Relaxed structures: K2Sn4SeS7

Biaxial strain was applied to K2Sn4SeS7 in the (010) plane. Positive strain is tensile. Indices refer to the conventional cell of the ordered crystal (P1). The atoms and the rest of the lattice relaxed, so that the only stress is the imposed one.

K2Sn4SeS7 (P1), +1% biaxial strain in the (010) plane, relaxed in HSE06 (VASP):
14
Lattice="3.3728 9.4459 -0.08 3.0235 -9.4562 0.0339 -0.6701 0.1413 -7.2582" pbc="T T T"
K 2.67 6.839 -7.136
S 2.518 -3.184 -6.6
Sn 2.601 0.368 -6.595
S 2.688 3.119 -6.577
S 4.664 0.098 -5.121
Sn 2.825 -3.581 -4.34
Sn 3.024 3.585 -4.294
S 2.139 5.741 -3.654
S 1.973 -5.717 -3.54
Sn 3.572 0.032 -3.027
S 2.032 1.915 -2.868
Se 1.809 -1.794 -2.83
S 5.06 0.073 -1.178
K 3.103 -6.443 -0.27

K2Sn4SeS7 (P1), +1% biaxial strain in the (010) plane, relaxed in PBEsol (GPAW):
14
Lattice="3.3234 9.2031 -0.0057 2.9478 -9.202 -0.0062 -0.6946 0.0944 -7.1295" pbc="T T T"
K 2.574 6.399 -7.11
S 2.424 -2.936 -6.542
S 2.516 3.052 -6.482
Sn 2.464 0.053 -6.437
S 4.579 0.056 -5.013
Sn 2.758 -3.415 -4.264
Sn 2.943 3.526 -4.226
S 1.999 -5.64 -3.642
S 2.167 5.743 -3.581
Sn 3.51 0.06 -2.9
Se 1.621 -1.666 -2.794
S 2.002 1.961 -2.64
S 5.03 -0.046 -1.078
K 2.995 -6.387 -0.052

K2Sn4SeS7 (P1), +1% biaxial strain in the (010) plane, relaxed in r2SCAN (VASP):
14
Lattice="3.3622 9.3962 -0.0203 3.0085 -9.4046 0.0146 -0.7129 0.1111 -7.2078" pbc="T T T"
K 2.628 6.746 -7.062
S 2.47 -3.174 -6.57
Sn 2.542 0.328 -6.53
S 2.634 3.112 -6.518
S 4.628 0.074 -5.079
Sn 2.781 -3.571 -4.302
Sn 2.982 3.566 -4.226
S 2.118 5.738 -3.583
S 1.953 -5.733 -3.524
Sn 3.538 0.017 -2.979
Se 1.738 -1.785 -2.797
S 1.975 1.892 -2.803
S 5.057 0.058 -1.153
K 3.109 -6.444 -0.214

K2Sn4SeS7 (P1), +2% biaxial strain in the (010) plane, relaxed in HSE06 (VASP):
14
Lattice="3.4063 9.5396 -0.1037 3.0531 -9.5498 0.0513 -0.6697 0.1572 -7.2421" pbc="T T T"
K 2.698 6.949 -7.114
S 2.55 -3.241 -6.577
Sn 2.649 0.421 -6.598
S 2.746 3.156 -6.573
S 4.708 0.113 -5.128
Sn 2.853 -3.625 -4.317
Sn 3.057 3.624 -4.286
S 2.138 5.766 -3.641
S 1.966 -5.738 -3.486
Sn 3.605 0.038 -3.041
S 2.065 1.927 -2.887
Se 1.858 -1.804 -2.825
S 5.101 0.094 -1.198
K 3.139 -6.505 -0.279

K2Sn4SeS7 (P1), +2% biaxial strain in the (010) plane, relaxed in PBEsol (GPAW):
14
Lattice="3.3562 9.2942 -0.0173 2.9768 -9.293 -0.0051 -0.6888 0.1 -7.1078" pbc="T T T"
K 2.607 6.506 -7.057
S 2.458 -2.968 -6.529
S 2.561 3.062 -6.474
Sn 2.517 0.095 -6.427
S 4.63 0.057 -5.007
Sn 2.79 -3.456 -4.256
Sn 2.981 3.552 -4.216
S 2.004 -5.672 -3.614
S 2.175 5.761 -3.572
Sn 3.544 0.053 -2.904
Se 1.675 -1.695 -2.777
S 2.037 1.959 -2.654
S 5.073 -0.031 -1.087
K 3.019 -6.419 -0.091

K2Sn4SeS7 (P1), +2% biaxial strain in the (010) plane, relaxed in r2SCAN (VASP):
14
Lattice="3.3954 9.4893 -0.0472 3.0381 -9.4976 0.0354 -0.712 0.13 -7.1843" pbc="T T T"
K 2.659 6.849 -7.052
S 2.507 -3.235 -6.549
Sn 2.588 0.389 -6.524
S 2.687 3.15 -6.504
S 4.672 0.094 -5.08
Sn 2.811 -3.609 -4.279
Sn 3.019 3.612 -4.208
S 2.12 5.774 -3.569
S 1.952 -5.751 -3.463
Sn 3.566 0.027 -2.988
Se 1.777 -1.789 -2.8
S 2.01 1.911 -2.811
S 5.096 0.073 -1.171
K 3.146 -6.52 -0.199

K2Sn4SeS7 (P1), +3% biaxial strain in the (010) plane, relaxed in HSE06 (VASP):
14
Lattice="3.4393 9.6333 -0.1316 3.0831 -9.6437 0.0756 -0.6733 0.178 -7.2244" pbc="T T T"
K 2.717 7.044 -7.113
S 2.582 -3.301 -6.551
Sn 2.691 0.484 -6.6
S 2.804 3.202 -6.566
S 4.747 0.133 -5.136
Sn 2.88 -3.663 -4.289
Sn 3.089 3.671 -4.273
S 2.133 5.798 -3.624
S 1.955 -5.75 -3.419
Sn 3.638 0.05 -3.054
S 2.099 1.945 -2.902
Se 1.906 -1.808 -2.818
S 5.141 0.114 -1.217
K 3.177 -6.58 -0.271

K2Sn4SeS7 (P1), +3% biaxial strain in the (010) plane, relaxed in PBEsol (GPAW):
14
Lattice="3.3887 9.3854 -0.0397 3.0061 -9.3842 0.0142 -0.6923 0.1174 -7.0937" pbc="T T T"
K 2.647 6.714 -6.947
S 2.489 -3.055 -6.517
S 2.617 3.069 -6.468
Sn 2.563 0.238 -6.428
S 4.67 0.08 -5.01
Sn 2.812 -3.525 -4.251
Sn 3.017 3.566 -4.197
S 1.998 -5.724 -3.554
S 2.171 5.762 -3.568
Sn 3.568 0.031 -2.917
Se 1.735 -1.749 -2.751
S 2.038 1.93 -2.7
S 5.11 0.022 -1.108
K 3.054 -6.418 -0.159

K2Sn4SeS7 (P1), +3% biaxial strain in the (010) plane, relaxed in r2SCAN (VASP):
14
Lattice="3.4282 9.5825 -0.0698 3.068 -9.5908 0.053 -0.7133 0.1466 -7.1664" pbc="T T T"
K 2.684 6.949 -7.04
S 2.541 -3.288 -6.527
Sn 2.632 0.442 -6.523
S 2.74 3.187 -6.497
S 4.712 0.111 -5.083
Sn 2.841 -3.648 -4.257
Sn 3.052 3.653 -4.197
S 2.121 5.803 -3.556
S 1.947 -5.771 -3.411
Sn 3.597 0.035 -2.998
Se 1.824 -1.799 -2.793
S 2.045 1.928 -2.822
S 5.135 0.09 -1.187
K 3.18 -6.587 -0.2

K2Sn4SeS7 (P1), +3% biaxial strain in the (010) plane, other dimensions held, relaxed in HSE06 (VASP):
14
Lattice="3.4395 9.6328 -0.0533 3.0835 -9.6434 0.0132 -0.6922 0.1249 -7.2795" pbc="T T T"
K 2.706 7.027 -7.071
S 2.563 -3.318 -6.606
Sn 2.672 0.438 -6.628
S 2.796 3.158 -6.582
S 4.727 0.097 -5.153
Sn 2.868 -3.698 -4.347
Sn 3.078 3.627 -4.286
S 2.124 5.755 -3.637
S 1.943 -5.794 -3.499
Sn 3.63 0.017 -3.06
S 2.082 1.904 -2.915
Se 1.92 -1.864 -2.831
S 5.124 0.113 -1.212
K 3.179 -6.547 -0.331

K2Sn4SeS7 (P1), +3% biaxial strain in the (010) plane, other dimensions held, relaxed in PBEsol (GPAW):
14
Lattice="3.3892 9.3853 -0.0009 3.0062 -9.3842 0.0024 -0.7239 0.098 -7.1545" pbc="T T T"
K 2.62 6.622 -7.034
S 2.471 -2.994 -6.551
Sn 2.531 0.116 -6.46
S 2.579 3.06 -6.492
S 4.639 0.057 -5.031
Sn 2.796 -3.495 -4.283
Sn 2.988 3.575 -4.234
S 1.978 -5.704 -3.642
S 2.156 5.779 -3.604
Sn 3.557 0.049 -2.921
Se 1.712 -1.726 -2.781
S 2.059 1.967 -2.672
S 5.093 -0.022 -1.102
K 3.063 -6.495 -0.057

K2Sn4SeS7 (P1), +3% biaxial strain in the (010) plane, other dimensions held, relaxed in r2SCAN (VASP):
14
Lattice="3.4288 9.5823 0.0036 3.0681 -9.5908 0.001 -0.739 0.099 -7.2305" pbc="T T T"
K 2.665 6.933 -7.013
S 2.516 -3.297 -6.578
Sn 2.607 0.399 -6.558
S 2.727 3.147 -6.519
S 4.684 0.076 -5.104
Sn 2.825 -3.68 -4.311
Sn 3.037 3.611 -4.217
S 2.108 5.762 -3.574
S 1.929 -5.811 -3.493
Sn 3.588 0.005 -3.004
Se 1.838 -1.852 -2.798
S 2.025 1.891 -2.838
S 5.118 0.093 -1.181
K 3.185 -6.551 -0.259
